Relaxed structures: InGaSSe

Sheets with different numbers of (100) layers were taken from layered InGaSSe, stacked as in the bulk. Indices refer to the conventional cell of the ordered crystal (Cm). Each sheet stands free in vacuum, and its atoms and in-plane lattice relaxed.

A sheet of InGaSSe (Cm), 1 layer, relaxed in PBE+D3(BJ) (GPAW):
16
Lattice="13.2147 0 0 0 3.8105 0 0 0 18.3168" pbc="T T F"
S 0.137 0 6.496
Se 3.326 1.905 6.51
S 6.816 0 6.643
S 9.878 1.905 6.722
Ga 2.202 0 7.65
In 12.216 1.905 7.711
Ga 8.878 0 7.786
In 5.645 1.905 7.836
In 2.26 0 10.29
Ga 8.87 0 10.269
Ga 5.628 1.905 10.444
In 12.17 1.905 10.468
S 9.815 1.905 11.368
Se 6.757 0 11.563
Se 3.488 1.905 11.644
Se 0.097 0 11.854

A sheet of InGaSSe (Cm), 2 layers, relaxed in PBE+D3(BJ) (GPAW):
32
Lattice="13.2184 0 0 0 3.813 0 0 0 26.3473" pbc="T T F"
S 0.141 0 6.484
Se 3.328 1.906 6.49
S 6.82 0 6.646
S 9.878 1.906 6.709
Ga 2.209 0 7.636
In 12.217 1.906 7.692
Ga 8.888 0 7.78
In 5.64 1.906 7.826
In 2.268 0 10.277
Ga 8.881 0 10.264
Ga 5.62 1.906 10.431
In 12.17 1.906 10.446
S 9.822 1.906 11.369
Se 6.758 0 11.535
Se 3.486 1.906 11.641
Se 0.099 0 11.814
Se 8.94 0 14.547
S 5.746 1.906 14.544
S 12.404 1.906 14.713
S 2.263 0 14.762
In 4.603 0 15.743
Ga 7.819 1.906 15.687
Ga 1.263 1.906 15.827
In 11.235 0 15.899
Ga 1.257 1.906 18.309
In 7.868 1.906 18.328
In 4.559 0 18.499
Ga 11.229 0 18.503
S 2.204 0 19.402
Se 12.367 1.906 19.611
Se 9.085 0 19.694
Se 5.699 1.906 19.885
